HfZrSiO6 (P1)

HfZrSiO6 was built from HfTi2O6 (C2; itself made from TiO2 by substitution) by replacing Ti by Zr, then replacing 50% of the Zr by Si in an ordered pattern.

PBEsol: plane-wave DFT (VASP), gave the structure
G0W0@PBEsol: many-body GW (VASP), at the PBEsol geometry
HSE06@PBE: hybrid DFT (GPAW), at the PBEsol geometry

Computing times, on virtual CPUs of a shared server
Method | k-points | One run
PBEsol (VASP) | 5×5×4 | not given
MS2 (GPAW) | 5×5×4 | 13 min on 8 CPUs
HSE06@PBE (GPAW) | 3×3×2 | 3.1 min on 2 CPUs
G0W0@PBEsol (VASP) | 2×2×2 | not given
One run is the wall time to compute the 9-atom cell from scratch, at fixed geometry with those k-points, plus any analysis of its bands, orbitals and charges, which differs between methods.

The G0W0@PBEsol gap is rough, as its k-mesh is coarse.

Property | Method and value
Band gap (eV) | PBEsol gives 4.73, G0W0@PBEsol gives 6.74, HSE06@PBE gives 6.34
Formation energy (eV/atom) | PBEsol gives −3.129
Volume per atom (Å³) | PBEsol gives 20.26
Mean static permittivity | PBEsol gives 4.9
Harmonic-mean electron mass (m_e) | PBEsol gives 0.597

In PBEsol the gap is indirect; the valence edge is mainly O p. The machine-learned potential MACE-MPA-0 has no result, as it relaxes the crystal to another structure.

At 0 K, PBEsol finds almost no stiffness against one strain.

data_HfZrSiO6
_symmetry_space_group_name_H-M 'P1'
_symmetry_Int_Tables_number 1
_cell_length_a 5.651
_cell_length_b 5.697
_cell_length_c 6.323
_cell_angle_alpha 88.8
_cell_angle_beta 88.96
_cell_angle_gamma 63.63
loop_
_atom_site_label
_atom_site_fract_x
_atom_site_fract_y
_atom_site_fract_z
O1 0.7239 0.4266 0.3445
O2 0.21 0.1923 0.665
O3 0.4534 0.776 0.0463
O4 0.5789 0.271 0.9952
O5 0.8142 0.7882 0.6657
O6 0.218 0.5469 0.2836
Si1 0.4937 0.505 0.1672
Zr1 0.5163 0.0071 0.8448
Hf1 0.9916 0.4868 0.4877